Relaxed structures: Zn2HfO4

In Zn2HfO4, every Hf atom was replaced by Ti or Zr. Each began in the structure of Zn2HfO4, and the atoms and the lattice relaxed within its symmetry.

Zn2HfO4 (Pbam), relaxed in PBEsol:
{"group": "Pbam", "cell": {"a": 5.213, "b": 9.618, "c": 3.249}, "sites": [["Hf", "2a", 0, 0, 0], ["O", "4g", 0.1826, 0.3772, 0], ["O", "4h", 0.1438, 0.1195, 0.5], ["Zn", "4h", 0.0098, 0.3245, 0.5]]}

Zn2TiO4 (Pbam), unstable to distortion according to a learned potential, relaxed in r2SCAN:
{"group": "Pbam", "cell": {"a": 5.177, "b": 9.326, "c": 3.096}, "sites": [["O", "4g", 0.1997, 0.3852, 0], ["O", "4h", 0.139, 0.1188, 0.5], ["Ti", "2a", 0, 0, 0], ["Zn", "4h", 0.004, 0.3263, 0.5]]}

Zn2TiO4 (Pbam), unstable to distortion according to a learned potential, relaxed in PBEsol:
{"group": "Pbam", "cell": {"a": 5.174, "b": 9.291, "c": 3.088}, "sites": [["O", "4g", 0.1979, 0.387, 0], ["O", "4h", 0.137, 0.1197, 0.5], ["Ti", "2a", 0, 0, 0], ["Zn", "4h", 0.0024, 0.3273, 0.5]]}

Zn2TiO4 (Pbam), held on the lattice of Zn2HfO4, relaxed in r2SCAN:
{"group": "Pbam", "cell": {"a": 5.217, "b": 9.653, "c": 3.254}, "sites": [["O", "4g", 0.2028, 0.3853, 0], ["O", "4h", 0.1429, 0.1166, 0.5], ["Ti", "2a", 0, 0, 0], ["Zn", "4h", 0.0175, 0.3269, 0.5]]}

Zn2TiO4 (Pbam), held on the lattice of Zn2HfO4, relaxed in PBEsol:
{"group": "Pbam", "cell": {"a": 5.213, "b": 9.618, "c": 3.249}, "sites": [["O", "4g", 0.2016, 0.3865, 0], ["O", "4h", 0.1415, 0.117, 0.5], ["Ti", "2a", 0, 0, 0], ["Zn", "4h", 0.0165, 0.3273, 0.5]]}
